Relaxed structures: FeZrF6

In FeZrF6, one Zr atom in 4 was replaced by Ti or Bi. All runs used one cell of 32 atoms, in which the atoms and the lattice relaxed.

Ti substituting for Zr in FeZrF6 (Fm-3m), 1 in 4, spin-polarized, relaxed in r2SCAN:
{"group": "Pm-3m", "cell": {"a": 8.035}, "sites": [["F", "6e", 0, 0, 0.2502], ["F", "6f", 0.2599, 0.5, 0.5], ["F", "12h", 0, 0.2498, 0.5], ["Fe", "1a", 0, 0, 0], ["Fe", "3c", 0, 0.5, 0.5], ["Ti", "1b", 0.5, 0.5, 0.5], ["Zr", "3d", 0, 0, 0.5]]}

Ti substituting for Zr in FeZrF6 (Fm-3m), 1 in 4, spin-polarized, relaxed in PBEsol:
{"group": "Pm-3m", "cell": {"a": 8.015}, "sites": [["F", "6e", 0, 0, 0.2502], ["F", "6f", 0.2608, 0.5, 0.5], ["F", "12h", 0, 0.2501, 0.5], ["Fe", "1a", 0, 0, 0], ["Fe", "3c", 0, 0.5, 0.5], ["Ti", "1b", 0.5, 0.5, 0.5], ["Zr", "3d", 0, 0, 0.5]]}

Bi substituting for Zr in FeZrF6 (Fm-3m), 1 in 4, spin-polarized, relaxed in r2SCAN (doubtful: the cells may differ in a second way, such as a distortion that only some of them made, so their differences needn't come from the stated change):
32
Lattice="0.183 -7.9216 0.1707 -7.9174 0.183 -0.2022 -0.2022 0.1707 -7.9111" pbc="T T T"
Fe -4.082 -3.694 -7.917
Zr -3.991 -7.655 -7.832
Zr -0.124 -3.785 -7.816
Fe -0.032 -7.746 -7.73
F -5.969 -7.311 -7.571
F -4.444 -1.678 -7.545
F -0.365 -5.754 -7.449
F -2.078 -3.474 -7.416
F -4.527 -4.184 -6.114
F -7.587 -3.308 -6.077
F -3.665 -7.242 -5.884
F -0.449 -0.153 -5.931
F -3.585 -1.621 -4.499
F -6.089 -0.183 -4.415
F -7.438 -5.7 -4.282
F -1.824 -4.322 -4.346
Bi -3.981 -3.779 -3.961
Fe -3.89 -7.74 -3.876
Fe -0.022 -3.871 -3.86
Zr 0.069 -7.831 -3.775
F -6.139 -3.237 -3.577
F -0.524 -1.859 -3.64
F -1.873 -7.376 -3.508
F -4.377 -5.938 -3.424
F -7.513 -7.406 -1.991
F -4.297 -0.316 -2.039
F -0.375 -4.251 -1.846
F -3.435 -3.375 -1.808
F -5.884 -4.085 -0.507
F -7.598 -1.804 -0.474
F -3.518 -5.881 -0.378
F -1.993 -0.248 -0.352

Bi substituting for Zr in FeZrF6 (Fm-3m), 1 in 4, spin-polarized, relaxed in PBEsol:
32
Lattice="0.0358 -8.0772 0.0337 -8.0719 0.0358 -0.0431 -0.0431 0.0337 -8.0713" pbc="T T T"
Fe -4.074 -3.982 -8.066
F -6.077 -7.992 -8.044
Zr -4.056 -8.021 -8.049
Fe -0.02 -8.039 -8.027
F -0.035 -6.017 -8.014
Zr -0.038 -4 -8.044
F -4.122 -1.927 -7.765
F -2.024 -3.999 -7.727
F -4.438 -4.32 -6.223
F -4.049 -7.704 -6.065
F -7.789 -3.932 -6.104
F -0.056 0.025 -6.046
F -3.734 -1.804 -4.409
F -1.859 -4.38 -4.347
F -6.124 -0.261 -4.093
Zr 0.001 -8.056 -3.992
Fe -4.035 -8.038 -4.013
F -1.982 -7.737 -3.966
F -7.754 -6.035 -4.035
Bi -4.053 -3.999 -4.03
Fe -0.017 -4.017 -4.008
F -0.351 -1.963 -4.025
F -4.371 -6.194 -3.651
F -6.246 -3.618 -3.713
F 0.022 -8.059 -1.971
F -0.317 -4.066 -1.956
F -4.057 -0.295 -1.995
F -3.668 -3.679 -1.837
F -3.984 -6.071 -0.295
F -6.082 -3.999 -0.332
F 0.001 -2.017 -0.002
F -2.029 -0.006 -0.016

Bi substituting for Zr in FeZrF6 (Fm-3m), 1 in 4, spin-polarized, relaxed in HSE06:
32
Lattice="0.0248 -8.1618 0.0207 -8.1558 0.0245 -0.0459 -0.0461 0.0204 -8.1512" pbc="T T T"
Fe -4.125 -4.043 -8.153
F -6.115 -8.089 -8.106
Zr -4.112 -8.124 -8.143
Fe -0.035 -8.136 -8.12
F -0.06 -6.054 -8.087
Zr -0.047 -4.056 -8.13
F -2.058 -4.038 -7.889
F -4.168 -1.971 -7.925
F -4.414 -4.309 -6.289
F -7.951 -3.989 -6.181
F -4.077 -7.88 -6.148
F -0.051 0 -6.085
F -3.831 -1.848 -4.374
F -1.897 -4.367 -4.332
Fe -4.089 -8.134 -4.067
F -7.912 -6.128 -4.106
Bi -4.102 -4.054 -4.078
Fe -0.024 -4.066 -4.055
F -6.2 -0.216 -4.13
Zr -0.011 -8.147 -4.044
F -2.004 -7.891 -4.025
F -0.291 -1.979 -4.049
F -4.372 -6.259 -3.782
F -6.307 -3.74 -3.823
F 0.004 -8.131 -2.024
F -0.252 -4.118 -1.974
F -4.126 -0.227 -2.007
F -3.79 -3.798 -1.866
F -6.146 -4.069 -0.266
F -4.036 -6.136 -0.231
F -8.144 -2.053 -0.068
F -2.089 -0.018 -0.05
